Magnetic moments of Bi4MnGa7O18 (P2)

The starting structure is that of Bi4CrAl7O18 (P2), with Cr replaced by Mn, and Al replaced by Ga.

VASP relaxed the atoms and the lattice in PBE+U, with PBE PAW potentials (O, Mn_pv, Ga_d, Bi), a 520 eV cutoff, Gaussian smearing of 0.05 eV, U = 3.9 eV on Mn d and 3×4×3 k-points along the computed cell's own vectors. r2SCAN was run once at that geometry, with no U, from the same starting spins. The spins are collinear and spin–orbit coupling is left out, so no moment has an orbital part. An atom's moment is the part within a sphere round it, so the atoms' moments needn't add up to the cell's. In a test, such moments on V to Ni lay typically 0.2 to 0.4 μB from measured ordered moments.

Computing times, on virtual CPUs of a shared server
Method | k-points | Work | Runs | Total CPU time
PBE+U (VASP) | 3×4×3 | 1 cell of 30 atoms, relaxed | 2 | 94 min
r2SCAN (VASP) | 3×4×3 | 1 cell of 30 atoms, fixed geometry | 1 | 92 min
A total includes any relaxation, mostly from another method's geometry, and further runs for band edges, spin states, other properties or references, whose cells and meshes can differ.

The PBE+U formation energy is against the pure elements, each relaxed by the same method but with no U on Mn. It includes the fitted corrections of Wang et al. (2021) that the Materials Project uses: −0.687 eV for each O and −1.668 eV for each Mn. In a test on known compounds, such values lay typically 0.05 eV per atom from measured enthalpies, and over 0.18 in one case of ten. It doesn't show whether the crystal is stable against other compounds.

The crystal is monoclinic, P2 (No. 3), with a = 7.994 Å, b = 5.995 Å, c = 8.566 Å, β = 90.8°. These and the sites are of the conventional cell, and the computed one has 30 atoms.

Element | Site | Position | Spin moment in PBE+U (μB) | Spin moment in r2SCAN (μB)
O | 2e | 0.6139, 0.2451, 0.2615 | 0.04 | 0.05
O | 2e | 0.1179, 0.7488, 0.2202 | 0.00 | 0.00
O | 2e | 0.6286, 0.7594, 0.2973 | 0.00 | 0.00
O | 2e | 0.1278, 0.2372, 0.2045 | 0.00 | 0.00
O | 1c | 1/2, 0.6083, 0 | 0.00 | 0.00
O | 1b | 0, 0.4146, 1/2 | 0.00 | 0.00
O | 2e | 0.8638, 0.4956, 0.0855 | 0.00 | 0.00
O | 2e | 0.3626, 0.5010, 0.4158 | −0.02 | 0.00
O | 2e | 0.8485, 0.9893, 0.0591 | 0.00 | 0.00
O | 2e | 0.3492, 0.0106, 0.4394 | −0.03 | −0.02
Mn | 1d | 1/2, 0.2596, 1/2 | 3.85 | 3.73
Ga | 1a | 0, 0.2521, 0 | 0.00 | 0.00
Ga | 1d | 1/2, 0.7461, 1/2 | 0.01 | 0.01
Ga | 1a | 0, 0.7342, 0 | 0.00 | 0.00
Ga | 2e | 0.6451, 0.5165, 0.1566 | 0.00 | 0.00
Ga | 2e | 0.1423, 0.4852, 0.3399 | 0.00 | 0.00
Bi | 2e | 0.1808, 0.0216, 0.6834 | 0.00 | 0.00
Bi | 2e | 0.3234, 0.9822, 0.1770 | 0.01 | 0.01

Net spin moment of the 30-atom cell: PBE+U gives 4.00 μB, r2SCAN gives 4.00 μB
Formation energy: PBE+U gives −2.046 eV/atom
Volume: PBE+U gives 13.68 Å³ per atom

In PBE+U the state given has parallel spins, and a gap at the computed k-points. Its spins started with sizes of 5 μB on Mn. The crystal was relaxed from a start with parallel spins. No other order was tried, so the true one is left open. The relaxation kept the symmetry of the atoms and their starting spins. Any distortions of under 0.02 Å were then averaged out.